Relaxed structures: SrMgSi

In SrMgSi, a fraction x of the Si atoms was replaced by Ge. Every composition used one cell of 12 atoms with 4 of these sites, and the atoms and the lattice relaxed.

SrMgSi (Pnma), relaxed in optPBE-vdW (VASP):
{"group": "Pnma", "cell": {"a": 7.817, "b": 4.617, "c": 8.476}, "sites": [["Mg", "4c", 0.1447, 0.25, 0.4346], ["Si", "4c", 0.2179, 0.75, 0.6086], ["Sr", "4c", 0.0149, 0.25, 0.8156]]}

Sr4Mg4Si3Ge (Pm), relaxed in PBEsol (our DFT code):
{"group": "Pm", "cell": {"a": 7.736, "b": 4.587, "c": 8.372, "beta": 90.11}, "sites": [["Ge", "1b", 0.7805, 0.5, 0.6095], ["Mg", "1a", 0.3542, 0, 0.0662], ["Mg", "1a", 0.8547, 0, 0.4322], ["Mg", "1b", 0.1472, 0.5, 0.566], ["Mg", "1b", 0.645, 0.5, 0.9355], ["Si", "1a", 0.2182, 0, 0.3905], ["Si", "1a", 0.7183, 0, 0.1094], ["Si", "1b", 0.2819, 0.5, 0.8909], ["Sr", "1a", 0.4855, 0, 0.6855], ["Sr", "1a", 0.9857, 0, 0.8152], ["Sr", "1b", 0.0148, 0.5, 0.1844], ["Sr", "1b", 0.514, 0.5, 0.3147]]}

Sr4Mg4Si3Ge (Pm), relaxed in LDA (VASP):
{"group": "Pm", "cell": {"a": 7.661, "b": 4.55, "c": 8.255, "beta": 90.09}, "sites": [["Ge", "1b", 0.7811, 0.5, 0.6088], ["Mg", "1a", 0.3531, 0, 0.0673], ["Mg", "1a", 0.8535, 0, 0.4316], ["Mg", "1b", 0.1479, 0.5, 0.5671], ["Mg", "1b", 0.6462, 0.5, 0.9341], ["Si", "1a", 0.2177, 0, 0.3912], ["Si", "1a", 0.7179, 0, 0.1087], ["Si", "1b", 0.2824, 0.5, 0.8915], ["Sr", "1a", 0.4863, 0, 0.686], ["Sr", "1a", 0.9862, 0, 0.8144], ["Sr", "1b", 0.0141, 0.5, 0.1851], ["Sr", "1b", 0.5135, 0.5, 0.3142]]}

Sr4Mg4Si3Ge (Pm), relaxed in HSE06 (our DFT code):
{"group": "Pm", "cell": {"a": 7.817, "b": 4.595, "c": 8.497, "beta": 90.11}, "sites": [["Ge", "1b", 0.7807, 0.5, 0.6091], ["Mg", "1a", 0.357, 0, 0.0644], ["Mg", "1a", 0.8574, 0, 0.4338], ["Mg", "1b", 0.1445, 0.5, 0.5642], ["Mg", "1b", 0.6423, 0.5, 0.9373], ["Si", "1a", 0.2181, 0, 0.3908], ["Si", "1a", 0.7182, 0, 0.1091], ["Si", "1b", 0.282, 0.5, 0.8913], ["Sr", "1a", 0.4852, 0, 0.6845], ["Sr", "1a", 0.9855, 0, 0.8162], ["Sr", "1b", 0.015, 0.5, 0.1836], ["Sr", "1b", 0.5141, 0.5, 0.3157]]}

Sr2Mg2SiGe (Pmc21), relaxed in PBEsol (our DFT code):
{"group": "Pmc2_1", "cell": {"a": 4.591, "b": 8.397, "c": 7.744}, "sites": [["Ge", "2b", 0.5, 0.1405, 0.2196], ["Mg", "2a", 0, 0.3175, 0.1449], ["Mg", "2b", 0.5, 0.1861, 0.854], ["Si", "2a", 0, 0.3598, 0.7815], ["Sr", "2a", 0, 0.0649, 0.5147], ["Sr", "2b", 0.5, 0.4345, 0.4853]]}

Sr2Mg2SiGe (Pmc21), relaxed in optPBE-vdW (VASP):
{"group": "Pmc2_1", "cell": {"a": 4.627, "b": 8.533, "c": 7.837}, "sites": [["Ge", "2b", 0.5, 0.1411, 0.2195], ["Mg", "2a", 0, 0.3168, 0.1433], ["Mg", "2b", 0.5, 0.1877, 0.8555], ["Si", "2a", 0, 0.3595, 0.7816], ["Sr", "2a", 0, 0.0657, 0.5155], ["Sr", "2b", 0.5, 0.4337, 0.4846]]}

Sr2Mg2SiGe (Pmc21), relaxed in LDA (VASP):
{"group": "Pmc2_1", "cell": {"a": 4.551, "b": 8.275, "c": 7.666}, "sites": [["Ge", "2b", 0.5, 0.1411, 0.219], ["Mg", "2a", 0, 0.3182, 0.1461], ["Mg", "2b", 0.5, 0.1846, 0.8532], ["Si", "2a", 0, 0.359, 0.7819], ["Sr", "2a", 0, 0.0643, 0.514], ["Sr", "2b", 0.5, 0.435, 0.4859]]}

Sr2Mg2SiGe (Pmc21), relaxed in HSE06 (our DFT code):
{"group": "Pmc2_1", "cell": {"a": 4.601, "b": 8.52, "c": 7.827}, "sites": [["Ge", "2b", 0.5, 0.1411, 0.2194], ["Mg", "2a", 0, 0.316, 0.1423], ["Mg", "2b", 0.5, 0.1878, 0.8565], ["Si", "2a", 0, 0.3595, 0.7816], ["Sr", "2a", 0, 0.0659, 0.5149], ["Sr", "2b", 0.5, 0.4338, 0.4853]]}

Sr4Mg4SiGe3 (Pm), relaxed in PBEsol (our DFT code):
{"group": "Pm", "cell": {"a": 7.753, "b": 4.595, "c": 8.421, "beta": 90.12}, "sites": [["Ge", "1a", 0.22, 0, 0.3898], ["Ge", "1b", 0.2801, 0.5, 0.8903], ["Ge", "1b", 0.7802, 0.5, 0.6099], ["Mg", "1a", 0.3563, 0, 0.0655], ["Mg", "1a", 0.8541, 0, 0.4329], ["Mg", "1b", 0.1451, 0.5, 0.5652], ["Mg", "1b", 0.6456, 0.5, 0.9364], ["Si", "1a", 0.7187, 0, 0.1098], ["Sr", "1a", 0.4854, 0, 0.6852], ["Sr", "1a", 0.9847, 0, 0.8156], ["Sr", "1b", 0.0148, 0.5, 0.1842], ["Sr", "1b", 0.5151, 0.5, 0.3152]]}

Sr4Mg4SiGe3 (Pm), relaxed in LDA (VASP):
{"group": "Pm", "cell": {"a": 7.671, "b": 4.553, "c": 8.293, "beta": 90.09}, "sites": [["Ge", "1a", 0.2193, 0, 0.3907], ["Ge", "1b", 0.2807, 0.5, 0.8909], ["Ge", "1b", 0.7809, 0.5, 0.6091], ["Mg", "1a", 0.3549, 0, 0.0665], ["Mg", "1a", 0.8532, 0, 0.4322], ["Mg", "1b", 0.1461, 0.5, 0.5664], ["Mg", "1b", 0.6465, 0.5, 0.9348], ["Si", "1a", 0.7181, 0, 0.1091], ["Sr", "1a", 0.486, 0, 0.6857], ["Sr", "1a", 0.9854, 0, 0.815], ["Sr", "1b", 0.0144, 0.5, 0.1848], ["Sr", "1b", 0.5144, 0.5, 0.3148]]}

Sr4Mg4SiGe3 (Pm), relaxed in HSE06 (our DFT code):
{"group": "Pm", "cell": {"a": 7.838, "b": 4.608, "c": 8.543, "beta": 90.11}, "sites": [["Ge", "1a", 0.2197, 0, 0.3903], ["Ge", "1b", 0.2804, 0.5, 0.8908], ["Ge", "1b", 0.7805, 0.5, 0.6093], ["Mg", "1a", 0.3588, 0, 0.064], ["Mg", "1a", 0.8564, 0, 0.4345], ["Mg", "1b", 0.1428, 0.5, 0.5637], ["Mg", "1b", 0.6432, 0.5, 0.9381], ["Si", "1a", 0.7184, 0, 0.1093], ["Sr", "1a", 0.4854, 0, 0.6843], ["Sr", "1a", 0.9846, 0, 0.8164], ["Sr", "1b", 0.0147, 0.5, 0.1835], ["Sr", "1b", 0.5151, 0.5, 0.3159]]}
